Relaxed structures: HfZrAg

Films of HfZrAg with (100) faces were cut to different thicknesses. Each has the bulk's composition, and bare surfaces. The in-plane lattice was held at the bulk's, and all atoms relaxed.

The (100) surface of HfZrAg (I4mm), 4.8 Å film, relaxed in r2SCAN:
9
Lattice="11.9843 0 0 0 3.2329 0 0 0 16.2036" pbc="T T F"
Ag 10.097 1.616 6.302
Zr 1.905 1.616 6.688
Hf 6.125 1.616 6.701
Ag 4.044 0 8.102
Zr 8.294 0 8.102
Hf 11.729 0 8.102
Zr 1.905 1.616 9.515
Hf 6.125 1.616 9.502
Ag 10.097 1.616 9.901

The (100) surface of HfZrAg (I4mm), 4.8 Å film, relaxed in PBEsol:
9
Lattice="11.8748 0 0 0 3.199 0 0 0 16.2036" pbc="T T F"
Ag 9.996 1.599 6.344
Zr 1.888 1.599 6.693
Hf 6.075 1.599 6.706
Ag 4.003 0 8.102
Zr 8.212 0 8.102
Hf 11.636 0 8.102
Zr 1.888 1.599 9.511
Hf 6.075 1.599 9.497
Ag 9.996 1.599 9.86

The (100) surface of HfZrAg (I4mm), 6.4 Å film, relaxed in r2SCAN:
12
Lattice="11.9843 0 0 0 3.2329 0 0 0 17.8053" pbc="T T F"
Zr 1.597 1.616 6.547
Hf 6.474 1.616 6.541
Ag 10.055 1.616 6.631
Ag 4.08 0 7.333
Zr 8.211 0 8.33
Hf 11.794 0 8.336
Zr 2.218 1.616 9.475
Hf 5.802 1.616 9.469
Ag 10.072 1.616 10.473
Ag 4.063 0 11.174
Hf 0.482 0 11.264
Zr 7.59 0 11.258

The (100) surface of HfZrAg (I4mm), 6.4 Å film, relaxed in PBEsol:
12
Lattice="11.8748 0 0 0 3.199 0 0 0 17.8053" pbc="T T F"
Zr 1.527 1.599 6.573
Hf 6.486 1.599 6.571
Ag 9.947 1.599 6.675
Ag 4.041 0 7.307
Zr 8.164 0 8.391
Hf 11.66 0 8.383
Zr 2.227 1.599 9.415
Hf 5.722 1.599 9.423
Ag 9.979 1.599 10.499
Ag 4.01 0 11.13
Hf 0.548 0 11.234
Zr 7.465 0 11.233

The (100) surface of HfZrAg (I4mm), 8.0 Å film, relaxed in r2SCAN:
15
Lattice="11.9843 0 0 0 3.2329 0 0 0 19.4071" pbc="T T F"
Hf 6.102 1.616 6.522
Zr 1.967 1.616 6.579
Ag 10.066 1.616 6.619
Ag 4.117 0 7.818
Hf 0.022 0 8.144
Zr 7.982 0 8.109
Zr 2.18 1.616 9.704
Hf 5.85 1.616 9.704
Ag 10.023 1.616 9.704
Hf 0.022 0 11.264
Zr 7.982 0 11.298
Ag 4.117 0 11.589
Zr 1.967 1.616 12.828
Ag 10.066 1.616 12.789
Hf 6.102 1.616 12.886

The (100) surface of HfZrAg (I4mm), 8.0 Å film, relaxed in PBEsol:
15
Lattice="11.8748 0 0 0 3.199 0 0 0 19.4071" pbc="T T F"
Hf 6.066 1.599 6.532
Ag 9.97 1.599 6.635
Zr 1.94 1.599 6.668
Ag 4.11 0 7.864
Zr 7.923 0 8.099
Hf 11.857 0 8.184
Zr 2.173 1.599 9.704
Hf 5.821 1.599 9.704
Ag 9.871 1.599 9.704
Hf 11.857 0 11.224
Zr 7.923 0 11.308
Ag 4.11 0 11.543
Zr 1.94 1.599 12.739
Ag 9.97 1.599 12.772
Hf 6.066 1.599 12.875
